Relaxed structures: NaAu2

In NaAu2, one Au atom in 16 was replaced by Ag or In. All runs used one cell of 24 atoms, in which the atoms and the lattice relaxed.

NaAu2 (Fd-3m), relaxed in PBE (VASP):
{"group": "Fd-3m", "origin": 2, "cell": {"a": 7.936}, "sites": [["Au", "16c", 0, 0, 0], ["Na", "8b", 0.125, 0.125, 0.625]]}

Ag substituting for Au in NaAu2 (Fd-3m), 1 in 16, relaxed in PBE (VASP):
{"group": "R-3m", "cell": {"a": 11.227, "c": 13.755}, "sites": [["Ag", "3b", 0, 0, 0.5], ["Au", "9d", 0, 0.5, 0.5], ["Au", "18f", 0, 0.2505, 0], ["Au", "18h", 0.0831, 0.1662, 0.6663], ["Na", "6c", 0, 0, 0.1241], ["Na", "18h", 0.0027, 0.5014, 0.8754]]}

In substituting for Au in NaAu2 (Fd-3m), 1 in 16, relaxed in PBE (VASP):
{"group": "R-3m", "cell": {"a": 11.276, "c": 13.777}, "sites": [["Au", "9e", 0, 0.5, 0], ["Au", "18g", 0, 0.2496, 0.5], ["Au", "18h", 0.0844, 0.1687, 0.1644], ["In", "3a", 0, 0, 0], ["Na", "6c", 0, 0, 0.3767], ["Na", "18h", 0.011, 0.5055, 0.3759]]}
